Magnetic moments of Sc3NiB4 (Immm)

The starting structure is that of Sc3OsC4 (C2/m), with Os replaced by Ni, and C replaced by B.

Method
VASP relaxed the atoms and the lattice in PBE, with PBE PAW potentials (B, Sc_sv, Ni_pv), a 520 eV cutoff, Gaussian smearing of 0.1 eV and 6×6×4 k-points along the computed cell's own vectors. The spins are collinear and spin–orbit coupling is left out, so no moment has an orbital part. An atom's moment is the part within a sphere round it, so the atoms' moments needn't add up to the cell's.

Computing times, on virtual CPUs of a shared Intel Xeon server
Method | k-points | Work | Runs | Total CPU time
PBE (VASP) | 6×6×4 | 1 cell of 16 atoms, relaxed | 4 | 2.1 h
A total includes any relaxation, mostly from another method's geometry, and further runs for band edges, spin states, other properties or references, whose cells and meshes can differ.

The PBE formation energy is against the pure elements, each relaxed by the same method, and has no fitted corrections. In a test on known compounds, such values lay typically 0.05 eV per atom from measured enthalpies, and over 0.18 in one case of ten. It doesn't show whether the crystal is stable against other compounds.

Structure
The crystal is orthorhombic (Immm). Its 16-atom cell in extended XYZ format, in Å:
16
Lattice="6.4075 -2.3598 -0.1219 6.4075 2.3598 -0.1219 -1.8768 0 6.9251" pbc="T T T"
B 3.574 -0.806 4.686
B 3.574 0.806 4.686
B 4.513 -0.806 1.223
B 4.513 0.806 1.223
B 6.426 -0.806 5.458
B 6.426 0.806 5.458
B 7.364 -0.806 1.996
B 7.364 0.806 1.996
Sc 6.407 0 -0.122
Sc 5.469 0 3.341
Sc 8.707 0 6.077
Sc 9.645 0 2.614
Sc 1.293 0 4.067
Sc 2.231 0 0.605
Ni -0.469 0 1.731
Ni -1.408 0 5.194

Spin moments in μB, in the same order of atoms:
PBE: 0.00 0.00 0.00 0.00 0.00 0.00 0.00 0.00 0.00 0.00 0.00 0.00 0.00 0.00 0.00 0.00

Results
Net spin moment of the 16-atom cell: PBE gives 0.00 μB
Formation energy: PBE gives −0.287 eV/atom
Volume: PBE gives 13.02 Å³ per atom

In PBE the state given has no atom with a moment of 0.1 μB or more, and no gap or one of under 0.1 eV. Its spins started with sizes of 1.5 μB on Ni. The crystal was first relaxed from a start with parallel spins, and one other pattern of signs was then tried at that geometry. That ended with much the same moments as the first. An order that wasn't tried may lie lower. The relaxation kept the symmetry of the atoms and their starting spins. Any distortions of under 0.02 Å were then averaged out. The crystal started in the space group C2/m and ended in Immm.